Relaxed structures: La3IrO7

In La3IrO7, one Ir atom in 4 was replaced by Ru, Rh or Pt. All runs used one cell of 44 atoms, in which the atoms and the lattice relaxed.

Ru substituting for Ir in La3IrO7 (Cmcm), 1 in 4, spin-polarized, relaxed in r2SCAN:
{"group": "C2/m", "cell": {"a": 16.957, "b": 11.246, "c": 7.446, "beta": 116.01}, "sites": [["Ir", "2c", 0, 0, 0.5], ["Ir", "4i", 0.2492, 0, 0.7487], ["La", "2a", 0, 0, 0], ["La", "2d", 0, 0.5, 0.5], ["La", "4i", 0.2499, 0, 0.2545], ["La", "8j", 0.1245, 0.2209, 0.4405], ["La", "8j", 0.1249, 0.2802, 0.9408], ["O", "4i", 0.1248, 0, 0.5335], ["O", "4i", 0.1253, 0.5, 0.0414], ["O", "8j", 0.0207, 0.3767, 0.2018], ["O", "8j", 0.0214, 0.1252, 0.7012], ["O", "8j", 0.1248, 0.1303, 0.1558], ["O", "8j", 0.1254, 0.3703, 0.6569], ["O", "8j", 0.2283, 0.1252, 0.9063], ["O", "8j", 0.2292, 0.3754, 0.4108], ["Ru", "2b", 0, 0.5, 0]]}

Ru substituting for Ir in La3IrO7 (Cmcm), 1 in 4, spin-polarized, relaxed in PBEsol:
{"group": "C2/m", "cell": {"a": 16.847, "b": 11.127, "c": 7.397, "beta": 116.01}, "sites": [["Ir", "2c", 0, 0, 0.5], ["Ir", "4i", 0.2494, 0, 0.7497], ["La", "2a", 0, 0, 0], ["La", "2d", 0, 0.5, 0.5], ["La", "4i", 0.2498, 0, 0.2476], ["La", "8j", 0.1245, 0.2793, 0.9398], ["La", "8j", 0.1247, 0.2215, 0.4393], ["O", "4i", 0.1249, 0, 0.5408], ["O", "4i", 0.1254, 0.5, 0.0432], ["O", "8j", 0.0206, 0.1251, 0.705], ["O", "8j", 0.0208, 0.3759, 0.2037], ["O", "8j", 0.125, 0.3703, 0.6568], ["O", "8j", 0.1251, 0.1297, 0.1565], ["O", "8j", 0.2291, 0.375, 0.4116], ["O", "8j", 0.2292, 0.1246, 0.9139], ["Ru", "2b", 0, 0.5, 0]]}

Rh substituting for Ir in La3IrO7 (Cmcm), 1 in 4, spin-polarized, relaxed in r2SCAN:
{"group": "C2/m", "cell": {"a": 16.961, "b": 11.241, "c": 7.442, "beta": 116.0}, "sites": [["Ir", "2c", 0, 0, 0.5], ["Ir", "4i", 0.2499, 0.5, 0.2502], ["La", "2a", 0, 0, 0], ["La", "2d", 0, 0.5, 0.5], ["La", "4i", 0.249, 0, 0.2478], ["La", "8j", 0.1233, 0.2824, 0.9414], ["La", "8j", 0.1237, 0.2229, 0.439], ["O", "4i", 0.1245, 0, 0.5375], ["O", "4i", 0.1282, 0.5, 0.041], ["O", "8j", 0.021, 0.3738, 0.2067], ["O", "8j", 0.0215, 0.1242, 0.7008], ["O", "8j", 0.1244, 0.1304, 0.1556], ["O", "8j", 0.1266, 0.3703, 0.6588], ["O", "8j", 0.2279, 0.1239, 0.9063], ["O", "8j", 0.2299, 0.3764, 0.4107], ["Rh", "2b", 0, 0.5, 0]]}

Rh substituting for Ir in La3IrO7 (Cmcm), 1 in 4, spin-polarized, relaxed in PBEsol:
{"group": "C2/m", "cell": {"a": 16.815, "b": 11.139, "c": 7.391, "beta": 115.94}, "sites": [["Ir", "2c", 0, 0, 0.5], ["Ir", "4i", 0.2496, 0.5, 0.2498], ["La", "2a", 0, 0, 0], ["La", "2d", 0, 0.5, 0.5], ["La", "4i", 0.2492, 0, 0.2439], ["La", "8j", 0.123, 0.2815, 0.9407], ["La", "8j", 0.1239, 0.2235, 0.438], ["O", "4i", 0.1248, 0, 0.5411], ["O", "4i", 0.1268, 0.5, 0.0407], ["O", "8j", 0.0213, 0.1241, 0.704], ["O", "8j", 0.0215, 0.373, 0.2082], ["O", "8j", 0.1247, 0.1296, 0.1561], ["O", "8j", 0.1261, 0.3704, 0.6589], ["O", "8j", 0.2288, 0.1241, 0.9115], ["O", "8j", 0.2295, 0.3756, 0.4119], ["Rh", "2b", 0, 0.5, 0]]}

Pt substituting for Ir in La3IrO7 (Cmcm), 1 in 4, spin-polarized, relaxed in r2SCAN:
{"group": "C2/m", "cell": {"a": 16.94, "b": 11.259, "c": 7.463, "beta": 116.08}, "sites": [["Ir", "2c", 0, 0, 0.5], ["Ir", "4i", 0.2499, 0, 0.7491], ["La", "2a", 0, 0, 0], ["La", "2d", 0, 0.5, 0.5], ["La", "4i", 0.2491, 0, 0.2468], ["La", "8j", 0.1231, 0.2813, 0.9403], ["La", "8j", 0.1234, 0.2238, 0.4376], ["O", "4i", 0.1247, 0, 0.5371], ["O", "4i", 0.1273, 0.5, 0.0381], ["O", "8j", 0.0212, 0.3717, 0.2103], ["O", "8j", 0.0217, 0.1236, 0.7004], ["O", "8j", 0.1245, 0.1301, 0.1556], ["O", "8j", 0.1271, 0.3699, 0.6599], ["O", "8j", 0.2281, 0.1234, 0.9059], ["O", "8j", 0.2296, 0.3764, 0.4095], ["Pt", "2b", 0, 0.5, 0]]}

Pt substituting for Ir in La3IrO7 (Cmcm), 1 in 4, spin-polarized, relaxed in PBEsol:
{"group": "C2/m", "cell": {"a": 16.829, "b": 11.149, "c": 7.414, "beta": 116.09}, "sites": [["Ir", "2c", 0, 0, 0.5], ["Ir", "4i", 0.2499, 0.5, 0.2502], ["La", "2a", 0, 0, 0], ["La", "2d", 0, 0.5, 0.5], ["La", "4i", 0.2493, 0, 0.2433], ["La", "8j", 0.1232, 0.2802, 0.9392], ["La", "8j", 0.1237, 0.224, 0.4365], ["O", "4i", 0.1248, 0, 0.5407], ["O", "4i", 0.127, 0.5, 0.0363], ["O", "8j", 0.0211, 0.1238, 0.7037], ["O", "8j", 0.0216, 0.3716, 0.2111], ["O", "8j", 0.1249, 0.1295, 0.156], ["O", "8j", 0.1265, 0.37, 0.6591], ["O", "8j", 0.2287, 0.1239, 0.9106], ["O", "8j", 0.2293, 0.3756, 0.4101], ["Pt", "2b", 0, 0.5, 0]]}
